Relaxed structures: InGaSe2

In InGaSe2, one In atom in 8 was replaced by Hg or Pb. All runs used one cell of 32 atoms, in which the atoms and the lattice relaxed.

Hg substituting for In in InGaSe2 (Pmma), 1 in 8, spin-polarized, relaxed in r2SCAN+D3(BJ):
32
Lattice="0 7.8032 0 0.0124 -3.9016 -6.8063 -16.3304 0 0.0295" pbc="T T T"
Ga -5.327 0 -5.847
Ga -2.843 0.002 -5.844
Ga -5.327 3.901 -5.847
Ga -2.843 3.9 -5.844
Se -14.818 0.016 -5.675
Se -9.636 -0.024 -5.675
Se -14.818 3.885 -5.675
Se -9.636 3.925 -5.675
Se -6.451 -1.951 -4.787
Se -1.719 -1.951 -4.776
Se -6.453 1.951 -4.784
Se -1.716 1.951 -4.774
In -10.798 1.951 -4.481
In -13.643 -1.951 -4.415
Hg -11.006 -1.951 -4.446
In -13.535 1.951 -4.446
In -5.464 1.951 -2.339
In -2.727 1.951 -2.337
In -5.461 5.852 -2.343
In -2.727 5.852 -2.336
Se -14.555 1.951 -2.005
Se -9.915 1.951 -2.002
Se -14.615 5.852 -1.972
Se -9.896 5.852 -2.012
Se -6.693 -0.002 -1.107
Se -1.493 0 -1.1
Se -6.693 3.904 -1.107
Se -1.493 3.901 -1.1
Ga -13.442 -0.006 -0.925
Ga -10.952 -0.038 -0.914
Ga -13.442 3.908 -0.925
Ga -10.952 3.94 -0.914

Hg substituting for In in InGaSe2 (Pmma), 1 in 8, spin-polarized, relaxed in rVV10:
32
Lattice="0 7.9807 0 0.0165 -3.9904 -6.9516 -16.3775 0 0.0399" pbc="T T T"
Ga -5.356 0 -5.964
Ga -2.824 0.002 -5.96
Ga -5.356 3.99 -5.964
Ga -2.824 3.989 -5.96
Se -14.903 0.02 -5.786
Se -9.623 -0.021 -5.782
Se -14.903 3.971 -5.786
Se -9.623 4.012 -5.782
Se -6.52 -1.995 -4.893
Se -1.665 -1.995 -4.877
Se -6.521 1.995 -4.889
Se -1.66 1.995 -4.875
In -10.807 1.995 -4.56
In -13.708 -1.995 -4.497
Hg -11.016 -1.995 -4.519
In -13.597 1.995 -4.525
In -5.498 1.995 -2.399
In -2.708 1.995 -2.394
In -5.496 5.986 -2.404
In -2.71 5.986 -2.394
Se -14.652 1.995 -2.038
Se -9.89 1.995 -2.033
Se -14.717 5.986 -2.004
Se -9.864 5.986 -2.039
Se -6.744 -0.002 -1.136
Se -1.459 0 -1.126
Se -6.744 3.993 -1.136
Se -1.459 3.99 -1.126
Ga -13.503 -0.008 -0.943
Ga -10.962 -0.042 -0.929
Ga -13.503 3.998 -0.943
Ga -10.962 4.033 -0.929

Pb substituting for In in InGaSe2 (Pmma), 1 in 8, spin-polarized, relaxed in r2SCAN+D3(BJ):
32
Lattice="0 7.7933 0 -0.0169 -3.8966 -6.8316 -16.6851 0 -0.0401" pbc="T T T"
Ga -5.427 0 -5.887
Ga -2.942 0 -5.893
Ga -5.427 3.897 -5.887
Ga -2.942 3.896 -5.893
Se -15.2 0.044 -5.811
Se -9.871 0.041 -5.789
Se -15.2 3.852 -5.811
Se -9.871 3.856 -5.789
Se -6.555 -1.948 -4.806
Se -1.811 -1.948 -4.818
Se -6.554 1.948 -4.811
Se -1.806 1.948 -4.825
In -14.022 -1.948 -4.575
In -13.896 1.948 -4.556
In -11.155 1.948 -4.534
Pb -11.09 -1.948 -4.362
In -5.535 1.948 -2.368
In -2.804 1.948 -2.374
In -5.542 5.845 -2.361
In -2.81 5.845 -2.367
Se -14.876 1.948 -2.093
Se -10.174 1.948 -2.071
Se -14.908 5.845 -2.065
Se -10.034 5.845 -1.798
Se -6.775 0.005 -1.121
Se -1.565 0.001 -1.131
Se -6.775 3.892 -1.121
Se -1.565 3.896 -1.131
Ga -13.767 -0.003 -1.005
Ga -13.767 3.899 -1.005
Ga -11.284 0.008 -0.945
Ga -11.284 3.888 -0.945

Pb substituting for In in InGaSe2 (Pmma), 1 in 8, spin-polarized, relaxed in rVV10:
32
Lattice="0 7.9991 0 -0.0059 -3.9996 -6.9797 -16.6117 0 -0.0143" pbc="T T T"
Ga -5.42 0 -5.987
Ga -2.884 0.001 -5.99
Ga -5.42 4 -5.987
Ga -2.884 3.999 -5.99
Se -9.762 0.037 -5.893
Se -15.162 0.068 -5.92
Se -15.162 3.932 -5.92
Se -9.762 3.963 -5.893
Se -6.585 -2 -4.899
Se -1.718 -2 -4.901
Se -6.587 2 -4.902
Se -1.713 2 -4.908
In -14.109 -2 -4.608
In -13.835 2 -4.605
In -11.043 2 -4.596
Pb -11.088 -2 -4.504
In -5.537 2 -2.414
In -2.755 2 -2.416
In -5.543 5.999 -2.408
In -2.758 5.999 -2.408
Se -14.885 2 -2.116
Se -10.02 2 -2.096
Se -14.921 5.999 -2.042
Se -9.945 5.999 -1.923
Se -6.788 0.005 -1.138
Se -1.504 0.002 -1.141
Se -6.788 3.995 -1.138
Se -1.504 3.997 -1.141
Ga -13.716 0.014 -1.024
Ga -11.183 0.012 -0.985
Ga -13.716 3.986 -1.024
Ga -11.183 3.988 -0.985
